Relaxed structures: Sc5AlN6

Biaxial strain was applied to Sc5AlN6 in the (001) plane. Positive strain is tensile. Indices refer to the conventional cell of the ordered crystal (C2/m). On the cubic axes of the simpler crystal in which Al and Sc aren't told apart, (001) is of the type {331}. The atoms and the rest of the lattice relaxed, so that the only stress is the imposed one.

Sc5AlN6 (C2/m), +3% biaxial strain in the (001) plane, relaxed in PBE (Quantum ESPRESSO):
{"group": "C2/m", "cell": {"a": 14.152, "b": 3.243, "c": 6.223, "beta": 103.68}, "sites": [["Al", "2c", 0, 0, 0.5], ["N", "4i", 0, 0.5, 0.2627], ["N", "4i", 0.163, 0, 0.5817], ["N", "4i", 0.1647, 0, 0.0832], ["Sc", "2a", 0, 0, 0], ["Sc", "4i", 0.1642, 0.5, 0.8294], ["Sc", "4i", 0.1647, 0.5, 0.3344]]}

Sc5AlN6 (C2/m), +3% biaxial strain in the (001) plane, other dimensions held, relaxed in PBE (Quantum ESPRESSO):
{"group": "C2/m", "cell": {"a": 14.152, "b": 3.243, "c": 6.295, "beta": 103.6}, "sites": [["Al", "2c", 0, 0, 0.5], ["N", "4i", 0.0001, 0.5, 0.2625], ["N", "4i", 0.1627, 0, 0.5814], ["N", "4i", 0.1646, 0, 0.0831], ["Sc", "2a", 0, 0, 0], ["Sc", "4i", 0.1643, 0.5, 0.8293], ["Sc", "4i", 0.1644, 0.5, 0.3346]]}
